Relaxed structures: PtSi

Films of PtSi with (010) faces were cut to different thicknesses. Each has the bulk's composition, and bare surfaces. The in-plane lattice was held at the bulk's, and all atoms relaxed.

The (010) surface of PtSi (Pnma), 3.6 Å film, relaxed in PBE (GPAW):
8
Lattice="5.9953 0 0 0 5.6599 0 0 0 14.8174" pbc="T T F"
Si 2.997 1.415 6.07
Si 0.001 4.245 6.07
Pt 1.499 0 7.41
Pt 4.497 0 7.407
Pt 1.499 2.83 7.41
Pt 4.496 2.83 7.407
Si 5.994 1.415 8.747
Si 2.999 4.245 8.747
